Relaxed structures: SnC

A uniaxial stress strained SnC along [1-100]. Positive strain is tensile. The atoms and the rest of the lattice relaxed, so that the only stress is the imposed one.

SnC (P63mc), -3% uniaxial strain along [1-100], relaxed in PBEsol (GPAW):
{"group": "Cmc2_1", "cell": {"a": 3.587, "b": 5.967, "c": 11.655}, "sites": [["C", "4a", 0, 0.0002, 0.5009], ["C", "4a", 0, 0.3412, 0.2505], ["Sn", "4a", 0, 0.0027, 0.1873], ["Sn", "4a", 0, 0.3387, 0.4373]]}

SnC (P63mc), -1.5% uniaxial strain along [1-100], relaxed in PBEsol (GPAW):
{"group": "Cmc2_1", "cell": {"a": 3.568, "b": 6.059, "c": 11.635}, "sites": [["C", "4a", 0, 0.0001, 0.5007], ["C", "4a", 0, 0.337, 0.2502], ["Sn", "4a", 0, 0.0013, 0.1876], ["Sn", "4a", 0, 0.3359, 0.4375]]}

SnC (P63mc), +1.5% uniaxial strain along [1-100], relaxed in PBEsol (GPAW):
{"group": "Cmc2_1", "cell": {"a": 3.536, "b": 6.244, "c": 11.59}, "sites": [["C", "4a", 0, 0.0001, 0.5001], ["C", "4a", 0, 0.33, 0.7497], ["Sn", "4a", 0, 0.0012, 0.1881], ["Sn", "4a", 0, 0.3311, 0.9381]]}

SnC (P63mc), +3% uniaxial strain along [1-100], relaxed in PBEsol (GPAW):
{"group": "Cmc2_1", "cell": {"a": 3.523, "b": 6.336, "c": 11.565}, "sites": [["C", "4a", 0, 0.0002, 0.4999], ["C", "4a", 0, 0.3271, 0.7494], ["Sn", "4a", 0, 0.0022, 0.1884], ["Sn", "4a", 0, 0.3292, 0.9383]]}

SnC (P63mc), +3% uniaxial strain along [1-100], other dimensions held, relaxed in PBEsol (GPAW):
{"group": "Cmc2_1", "cell": {"a": 3.552, "b": 6.336, "c": 11.612}, "sites": [["C", "4a", 0, 0.0002, 0.4999], ["C", "4a", 0, 0.3285, 0.7494], ["Sn", "4a", 0, 0.0017, 0.1884], ["Sn", "4a", 0, 0.3301, 0.9383]]}
